Computed properties of HfW2VN2 (P4mm)

This crystal was built from HfW2CrN2 (P4mm; itself made from NbCrN by substitution) by replacing Cr by V.

The geometry is from LDA (VASP, 520 eV cutoff) under symmetry constraints. Values from the machine-learned potential SevenNet-0 follow a separate relaxation.

Computing times, on virtual CPUs of a shared server
Method | k-points | One run
LDA (VASP) | 12×12×5 | 2.5 min on 2 CPUs
SevenNet-0 | n/a | under 1 s on 1 CPU
One run is the wall time to compute the 6-atom cell from scratch, at fixed geometry with those k-points, plus any analysis of its bands, orbitals and charges, which differs between methods.

The density of states is a broadened average over interpolated bands, and can be 20% or more from the value at the Fermi level itself.

data_HfW2VN2
_symmetry_space_group_name_H-M 'P4mm'
_symmetry_Int_Tables_number 99
_cell_length_a 3.062
_cell_length_b 3.062
_cell_length_c 7.489
_cell_angle_alpha 90
_cell_angle_beta 90
_cell_angle_gamma 90
loop_
_atom_site_label
_atom_site_fract_x
_atom_site_fract_y
_atom_site_fract_z
N1 0 0 0.1369
N2 0.5 0.5 0.8755
V1 0 0 0.4009
Hf1 0 0 0.8371
W1 0.5 0.5 0.5799
W2 0.5 0.5 0.1698

At 0 K, SevenNet-0 finds no imaginary vibration in a supercell of 24 atoms.

Formation energy (eV/atom): LDA gives −0.961, SevenNet-0 gives −0.699
Volume per atom (Å³): LDA gives 11.70, SevenNet-0 gives 12.24
Bulk modulus (GPa): SevenNet-0 gives 297
Density of states at E_F (states/eV per atom): LDA gives 0.43

It has no band gap in LDA, and the states at the Fermi level are mainly W d and V d.